Relaxed structures: Y15ScSi16

A second Sc atom was put on Y sites at different distances from the first, in Sc-doped YSi. All runs used one cell of 32 atoms, in which the atoms and the lattice relaxed.

Y15ScSi16 (Fmm2), relaxed in r2SCAN:
{"group": "Fmm2", "cell": {"a": 8.533, "b": 15.314, "c": 21.067}, "sites": [["Sc", "4a", 0, 0, 0.494], ["Si", "4a", 0, 0, 0.3533], ["Si", "4a", 0, 0, 0.8504], ["Si", "8b", 0.25, 0.25, 0.0996], ["Si", "8c", 0, 0.1248, 0.2753], ["Si", "8c", 0, 0.1249, 0.7746], ["Si", "8c", 0, 0.2496, 0.8501], ["Si", "8d", 0.2481, 0, 0.5998], ["Si", "16e", 0.2462, 0.1234, 0.5239], ["Y", "4a", 0, 0, 0.992], ["Y", "8b", 0.25, 0.25, 0.242], ["Y", "8c", 0, 0.1246, 0.1325], ["Y", "8c", 0, 0.1248, 0.6322], ["Y", "8c", 0, 0.2492, 0.992], ["Y", "8d", 0.2498, 0, 0.2425], ["Y", "16e", 0.2489, 0.1247, 0.3833]]}

Y15ScSi16 (Fmm2), relaxed in PBEsol:
{"group": "Fmm2", "cell": {"a": 8.432, "b": 15.178, "c": 20.859}, "sites": [["Sc", "4a", 0, 0, 0.4941], ["Si", "4a", 0, 0, 0.3535], ["Si", "4a", 0, 0, 0.8506], ["Si", "8b", 0.25, 0.25, 0.0999], ["Si", "8c", 0, 0.1247, 0.275], ["Si", "8c", 0, 0.1249, 0.7743], ["Si", "8c", 0, 0.2496, 0.8504], ["Si", "8d", 0.2481, 0, 0.6002], ["Si", "16e", 0.2461, 0.1234, 0.5237], ["Y", "4a", 0, 0, 0.992], ["Y", "8b", 0.25, 0.25, 0.242], ["Y", "8c", 0, 0.1245, 0.1325], ["Y", "8c", 0, 0.1249, 0.6322], ["Y", "8c", 0, 0.2492, 0.992], ["Y", "8d", 0.2499, 0, 0.2425], ["Y", "16e", 0.249, 0.1247, 0.3832]]}

Y15ScSi16 (Fmm2), relaxed in r2SCAN+D3(BJ)-ATM:
{"group": "Fmm2", "cell": {"a": 8.5, "b": 15.257, "c": 20.983}, "sites": [["Sc", "4a", 0, 0, 0.4939], ["Si", "4a", 0, 0, 0.3534], ["Si", "4a", 0, 0, 0.8504], ["Si", "8b", 0.25, 0.25, 0.0996], ["Si", "8c", 0, 0.1248, 0.2753], ["Si", "8c", 0, 0.1249, 0.7746], ["Si", "8c", 0, 0.2496, 0.8501], ["Si", "8d", 0.248, 0, 0.5998], ["Si", "16e", 0.2462, 0.1233, 0.5239], ["Y", "4a", 0, 0, 0.992], ["Y", "8b", 0.25, 0.25, 0.2419], ["Y", "8c", 0, 0.1245, 0.1326], ["Y", "8c", 0, 0.1248, 0.6323], ["Y", "8c", 0, 0.2492, 0.9919], ["Y", "8d", 0.2498, 0, 0.2424], ["Y", "16e", 0.2489, 0.1247, 0.3834]]}

Y7ScSi8 (C2/m), close pair, relaxed in r2SCAN:
{"group": "C2/m", "cell": {"a": 15.274, "b": 8.498, "c": 12.978, "beta": 126.02}, "sites": [["Sc", "4i", 0.0058, 0, 0.6356], ["Si", "4i", 0.0998, 0.5, 0.0753], ["Si", "4i", 0.1, 0, 0.0739], ["Si", "4i", 0.1467, 0, 0.9183], ["Si", "4i", 0.1504, 0.5, 0.9255], ["Si", "8j", 0.0989, 0.2439, 0.5761], ["Si", "8j", 0.1479, 0.2462, 0.4242], ["Y", "4i", 0.0082, 0.5, 0.6404], ["Y", "4i", 0.2419, 0.5, 0.36], ["Y", "4i", 0.2435, 0, 0.3595], ["Y", "8j", 0.0082, 0.2489, 0.1421], ["Y", "8j", 0.2417, 0.249, 0.8589]]}

Y7ScSi8 (C2/m), close pair, relaxed in PBEsol:
{"group": "C2/m", "cell": {"a": 15.14, "b": 8.398, "c": 12.857, "beta": 126.05}, "sites": [["Sc", "4i", 0.0056, 0, 0.1356], ["Si", "4i", 0.1002, 0.5, 0.5761], ["Si", "4i", 0.1005, 0, 0.5746], ["Si", "4i", 0.1464, 0, 0.4177], ["Si", "4i", 0.1503, 0.5, 0.425], ["Si", "8j", 0.0993, 0.2438, 0.077], ["Si", "8j", 0.1477, 0.2461, 0.9237], ["Y", "4i", 0.0082, 0.5, 0.1404], ["Y", "4i", 0.2417, 0.5, 0.86], ["Y", "4i", 0.2436, 0, 0.8595], ["Y", "8j", 0.0081, 0.249, 0.6419], ["Y", "8j", 0.2417, 0.2491, 0.359]]}

Y7ScSi8 (C2/m), close pair, relaxed in r2SCAN+D3(BJ)-ATM:
{"group": "C2/m", "cell": {"a": 15.214, "b": 8.465, "c": 12.927, "beta": 126.02}, "sites": [["Sc", "4i", 0.0059, 0, 0.6358], ["Si", "4i", 0.0998, 0.5, 0.0753], ["Si", "4i", 0.1001, 0, 0.0739], ["Si", "4i", 0.1466, 0, 0.918], ["Si", "4i", 0.1505, 0.5, 0.9255], ["Si", "8j", 0.099, 0.2438, 0.5762], ["Si", "8j", 0.1479, 0.2461, 0.4242], ["Y", "4i", 0.0083, 0.5, 0.6405], ["Y", "4i", 0.2417, 0.5, 0.3598], ["Y", "4i", 0.2435, 0, 0.3593], ["Y", "8j", 0.0083, 0.2489, 0.1422], ["Y", "8j", 0.2416, 0.2491, 0.8587]]}

Y7ScSi8 (Pmm2), middle pair, relaxed in r2SCAN:
{"group": "Pmm2", "cell": {"a": 4.251, "b": 7.636, "c": 10.496}, "sites": [["Sc", "1d", 0.5, 0.5, 0.3625], ["Si", "1a", 0, 0, 0.573], ["Si", "1b", 0, 0.5, 0.5738], ["Si", "1c", 0.5, 0, 0.0748], ["Si", "1d", 0.5, 0.5, 0.0817], ["Si", "2g", 0, 0.2565, 0.4214], ["Si", "2h", 0.5, 0.2505, 0.9255], ["Y", "1a", 0, 0, 0.8586], ["Y", "1b", 0, 0.5, 0.8605], ["Y", "1c", 0.5, 0, 0.3585], ["Y", "2g", 0, 0.2514, 0.1426], ["Y", "2h", 0.5, 0.2514, 0.6388]]}

Y7ScSi8 (Pmm2), middle pair, relaxed in PBEsol:
{"group": "Pmm2", "cell": {"a": 4.2, "b": 7.57, "c": 10.394}, "sites": [["Sc", "1d", 0.5, 0.5, 0.3625], ["Si", "1a", 0, 0, 0.5734], ["Si", "1b", 0, 0.5, 0.5749], ["Si", "1c", 0.5, 0, 0.0755], ["Si", "1d", 0.5, 0.5, 0.0821], ["Si", "2g", 0, 0.2565, 0.4209], ["Si", "2h", 0.5, 0.2507, 0.9248], ["Y", "1a", 0, 0, 0.8587], ["Y", "1b", 0, 0.5, 0.8605], ["Y", "1c", 0.5, 0, 0.3585], ["Y", "2g", 0, 0.2513, 0.1424], ["Y", "2h", 0.5, 0.2512, 0.6388]]}

Y7ScSi8 (Pmm2), middle pair, relaxed in r2SCAN+D3(BJ)-ATM:
{"group": "Pmm2", "cell": {"a": 4.234, "b": 7.607, "c": 10.456}, "sites": [["Sc", "1b", 0, 0.5, 0.3623], ["Si", "1a", 0, 0, 0.0747], ["Si", "1b", 0, 0.5, 0.0819], ["Si", "1c", 0.5, 0, 0.573], ["Si", "1d", 0.5, 0.5, 0.5739], ["Si", "2g", 0, 0.2506, 0.9254], ["Si", "2h", 0.5, 0.2565, 0.4213], ["Y", "1a", 0, 0, 0.3583], ["Y", "1c", 0.5, 0, 0.8584], ["Y", "1d", 0.5, 0.5, 0.8604], ["Y", "2g", 0, 0.2514, 0.639], ["Y", "2h", 0.5, 0.2513, 0.1427]]}

Y7ScSi8 (C2/m), far pair, relaxed in r2SCAN:
{"group": "C2/m", "cell": {"a": 15.271, "b": 8.501, "c": 12.98, "beta": 126.02}, "sites": [["Sc", "4i", 0.2439, 0, 0.3635], ["Si", "4i", 0.1003, 0.5, 0.0759], ["Si", "4i", 0.1025, 0, 0.0801], ["Si", "4i", 0.1493, 0.5, 0.9246], ["Si", "4i", 0.1508, 0, 0.9261], ["Si", "8j", 0.1021, 0.2538, 0.5757], ["Si", "8j", 0.1509, 0.2481, 0.4237], ["Y", "4i", 0.0063, 0.5, 0.6399], ["Y", "4i", 0.0081, 0, 0.6405], ["Y", "4i", 0.2423, 0.5, 0.3602], ["Y", "8j", 0.0084, 0.2487, 0.1411], ["Y", "8j", 0.2418, 0.2511, 0.8579]]}

Y7ScSi8 (C2/m), far pair, relaxed in PBEsol:
{"group": "C2/m", "cell": {"a": 15.138, "b": 8.401, "c": 12.859, "beta": 126.05}, "sites": [["Sc", "4i", 0.2439, 0, 0.8636], ["Si", "4i", 0.1007, 0.5, 0.5765], ["Si", "4i", 0.1026, 0, 0.5805], ["Si", "4i", 0.149, 0.5, 0.4239], ["Si", "4i", 0.1504, 0, 0.4254], ["Si", "8j", 0.1023, 0.2539, 0.0762], ["Si", "8j", 0.1505, 0.2479, 0.9229], ["Y", "4i", 0.0064, 0.5, 0.1399], ["Y", "4i", 0.0081, 0, 0.1405], ["Y", "4i", 0.2424, 0.5, 0.8602], ["Y", "8j", 0.0083, 0.2488, 0.641], ["Y", "8j", 0.2419, 0.251, 0.358]]}

Y7ScSi8 (C2/m), far pair, relaxed in r2SCAN+D3(BJ)-ATM:
{"group": "C2/m", "cell": {"a": 15.212, "b": 8.468, "c": 12.93, "beta": 126.02}, "sites": [["Sc", "4i", 0.2438, 0, 0.3633], ["Si", "4i", 0.1004, 0.5, 0.076], ["Si", "4i", 0.1025, 0, 0.0803], ["Si", "4i", 0.1493, 0.5, 0.9246], ["Si", "4i", 0.1508, 0, 0.9261], ["Si", "8j", 0.1021, 0.2538, 0.5757], ["Si", "8j", 0.1509, 0.248, 0.4236], ["Y", "4i", 0.0064, 0.5, 0.6401], ["Y", "4i", 0.0082, 0, 0.6407], ["Y", "4i", 0.2423, 0.5, 0.3601], ["Y", "8j", 0.0084, 0.2487, 0.1412], ["Y", "8j", 0.2417, 0.2511, 0.8577]]}
